Er3Y7FeIn3 (P63/mmc)

The starting structure is that of Y10RuAl3 (P63/mmc), with the Y on one of its sites replaced by Er, Ru replaced by Fe, and Al replaced by In.

VASP relaxed the atoms and the lattice in PBE, with PBE PAW potentials (Fe_pv, Y_sv, In_d, Er_3), a 520 eV cutoff, Gaussian smearing of 0.1 eV and 3×3×3 k-points along the computed cell's own vectors. The spins are collinear and spin–orbit coupling is left out, so no moment has an orbital part. An atom's moment is the part within a sphere round it, so the atoms' moments needn't add up to the cell's.

Computing times, on virtual CPUs of a shared Intel Xeon server
Method | k-points | Work | Runs | Total CPU time
PBE (VASP) | 3×3×3 | 1 cell of 28 atoms, relaxed | 3 | 5 h
A total includes any relaxation, mostly from another method's geometry, and further runs for band edges, spin states, other properties or references, whose cells and meshes can differ.

The 4f electrons of Er are frozen in the core, as in Er³⁺, so no computed moment includes theirs. By Hund's rules the free ion has 9 μB, from spin and orbit together, and a crystal's field can lower that. The PBE formation energy is against the pure elements, each relaxed by the same method, and has no fitted corrections. In a test on known compounds, such values lay typically 0.05 eV per atom from measured enthalpies, and over 0.18 in one case of ten. It doesn't show whether the crystal is stable against other compounds.

The crystal is hexagonal (P63/mmc). Its 28-atom cell in fractional coordinates:
a, b, c = 9.694, 9.694, 9.666 Å; α, β, γ = 90°, 90°, 120°
Fe 0.3333 0.6667 0.25
Fe 0.6667 0.3333 0.75
Y 0.2122 0.4245 0.0641
Y 0.7878 0.2122 0.5641
Y 0.5755 0.7878 0.0641
Y 0.7878 0.5755 0.5641
Y 0.2122 0.7878 0.0641
Y 0.4245 0.2122 0.5641
Y 0.5755 0.7878 0.4359
Y 0.7878 0.2122 0.9359
Y 0.2122 0.4245 0.4359
Y 0.4245 0.2122 0.9359
Y 0.2122 0.7878 0.4359
Y 0.7878 0.5755 0.9359
Y 0 0 0
Y 0 0 0.5
In 0.2352 0.1176 0.25
In 0.1176 0.2352 0.75
In 0.8824 0.1176 0.25
In 0.7648 0.8824 0.75
In 0.8824 0.7648 0.25
In 0.1176 0.8824 0.75
Er 0.5412 0.0825 0.25
Er 0.4588 0.5412 0.75
Er 0.9175 0.4588 0.25
Er 0.4588 0.9175 0.75
Er 0.5412 0.4588 0.25
Er 0.0825 0.5412 0.75

Spin moments in μB, without the 4f electrons of Er, in the same order of atoms:
PBE: 0.00 0.00 0.00 0.00 0.00 0.00 0.00 0.00 0.00 0.00 0.00 0.00 0.00 0.00 0.00 0.00 0.00 0.00 0.00 0.00 0.00 0.00 0.00 0.00 0.00 0.00 0.00 0.00

Net spin moment of the 28-atom cell, without the 4f electrons of Er: PBE gives 0.00 μB
Formation energy: PBE gives −0.279 eV/atom
Volume: PBE gives 28.09 Å³ per atom

In PBE the state given has no atom with a moment of 0.1 μB or more, and no gap or one of under 0.1 eV. Its spins started with sizes of 3 μB on Fe. The crystal was first relaxed from a start with parallel spins, and one other pattern of signs was then tried at that geometry. That ended with much the same moments as the first. An order that wasn't tried may lie lower. The relaxation kept the symmetry of the atoms and their starting spins. Any distortions of under 0.02 Å were then averaged out.